Relaxed structures: Ce2NiSi3

Films of Ce2NiSi3 with (11-20) faces were cut to different thicknesses. Each has the bulk's composition, and bare surfaces. Indices refer to the conventional cell of the ordered crystal (P-6m2). The in-plane lattice was held at the bulk's, and all atoms relaxed.

The (11-20) surface of Ce2NiSi3 (P-6m2), 4.0 Å film, relaxed in PBEsol (VASP):
12
Lattice="7.8797 0 0 0 6.9833 0 0 0 15.0159" pbc="T T F"
Si 0 1.174 6.316
Si 3.94 1.117 6.439
Si 3.94 3.557 6.431
Ce 1.917 5.848 6.683
Ce 5.963 5.848 6.683
Ni 0 3.407 6.775
Ni 0 6.898 8.241
Ce 1.917 2.356 8.333
Ce 5.963 2.356 8.333
Si 3.94 0.065 8.584
Si 3.94 4.609 8.577
Si 0 4.666 8.699

The (11-20) surface of Ce2NiSi3 (P-6m2), 6.0 Å film, relaxed in PBEsol (VASP):
18
Lattice="7.8797 0 0 0 6.9833 0 0 0 17.0318" pbc="T T F"
Si 3.94 3.554 6.447
Si 0 1.087 6.459
Si 3.94 1.125 6.452
Ce 1.926 5.836 6.563
Ce 5.954 5.836 6.563
Ni 0 3.367 6.753
Si 3.94 0.038 8.516
Ni 0 0.052 8.516
Ce 1.906 2.369 8.516
Ce 5.974 2.369 8.516
Si 3.94 4.641 8.516
Si 0 4.791 8.516
Ni 0 3.367 10.279
Ce 1.926 5.836 10.469
Ce 5.954 5.836 10.469
Si 0 1.087 10.573
Si 3.94 1.125 10.58
Si 3.94 3.554 10.585

The (11-20) surface of Ce2NiSi3 (P-6m2), 8.1 Å film, relaxed in PBEsol (VASP):
24
Lattice="7.8797 0 0 0 6.9833 0 0 0 19.0476" pbc="T T F"
Si 0 1.093 6.416
Si 3.94 3.555 6.445
Si 3.94 1.12 6.45
Ce 1.895 5.833 6.61
Ce 5.984 5.833 6.61
Ni 0 3.369 6.761
Ce 1.91 2.346 8.436
Ce 5.969 2.346 8.436
Ni 0 0.02 8.501
Si 3.94 0.021 8.502
Si 3.94 4.654 8.506
Si 0 4.726 8.593
Si 0 1.235 10.454
Si 3.94 1.162 10.542
Ni 0 3.512 10.547
Si 3.94 3.513 10.545
Ce 1.91 5.838 10.611
Ce 5.969 5.838 10.611
Ni 0 6.861 12.287
Ce 1.895 2.341 12.438
Ce 5.984 2.341 12.438
Si 3.94 0.063 12.603
Si 0 4.584 12.632
Si 3.94 4.612 12.597
